Pd3Ni3Ag2AuSn6 (R3)

Pd3Ni3Ag2AuSn6 was modelled from PdNiAuIn2 (P3m1; itself made from Ni2In3 by substitution) by replacing 66.7% of the Au by Ag in an ordered pattern, then replacing In by Sn.

How was it computed?
Structure relaxed by r2SCAN in our DFT code. Relaxed separately: the hybrid HSE06 (our DFT code) and PBEsol (our DFT code).

Computing times, on virtual CPUs of a shared AMD EPYC server
Method | k-points | One run
r2SCAN (our DFT code) | 5×5×5 | 3.2 min on 1 CPU
r2SCAN (VASP) | 5×5×5 | not given
PBEsol (our DFT code) | 5×5×5 | 2.1 min on 1 CPU
TM (VASP) | 5×5×5 | not given
r2SCAN+rVV10 (our DFT code) | 5×5×5 | 2 min on 1 CPU
HSE06 (our DFT code) | 5×5×5 | 2.9 min on 8 CPUs
One run is the wall time to compute the 15-atom cell from scratch, at fixed geometry with those k-points, plus any analysis of its bands, orbitals and charges, which differs between methods.

The properties listed below are for a state with no moment on Ni. HSE06 tends to make a metal's bands too wide and its moments too large, so a GGA is often nearer to measurement. The density of states is a broadened average over interpolated bands, and can be 20% or more from the value at the Fermi level itself.

Where are the atoms?
The crystal is trigonal (R3). Its primitive cell in extended XYZ format, in Å:
15
Lattice="4.3582 0 5.4965 -2.1791 3.7743 5.4965 -2.1791 -3.7743 5.4965" pbc="T T T"
Ni 0 -2.516 6.133
Ni 2.179 1.258 6.133
Ni -2.179 1.258 6.133
Pd 0 0 4.676
Pd 0 0 10.168
Pd 0 0 15.699
Sn 0.006 -2.519 8.874
Sn 2.178 1.265 8.874
Sn -2.184 1.254 8.874
Sn -2.18 -1.256 5.837
Sn 0.003 2.516 5.837
Sn 2.177 -1.26 5.837
Ag 0 0 1.953
Ag 0 0 7.442
Au 0 0 12.959

What does the calculation predict?
Property | Method and value
Formation energy (eV/atom) | r2SCAN gives −0.236, HSE06 gives −0.346, PBEsol gives −0.315
Volume per atom (Å³) | r2SCAN gives 18.08, HSE06 gives 18.01, PBEsol gives 17.75
Density of states within 0.4 eV of E_F (states/eV per atom) | r2SCAN gives 0.33, HSE06 gives 0.27, PBEsol gives 0.36

It has no band gap in r2SCAN. It has none in HSE06 either.

What is known of its stability?
At 0 K, the machine-learned potential PET-OMat-S finds no imaginary vibration at the zone centre.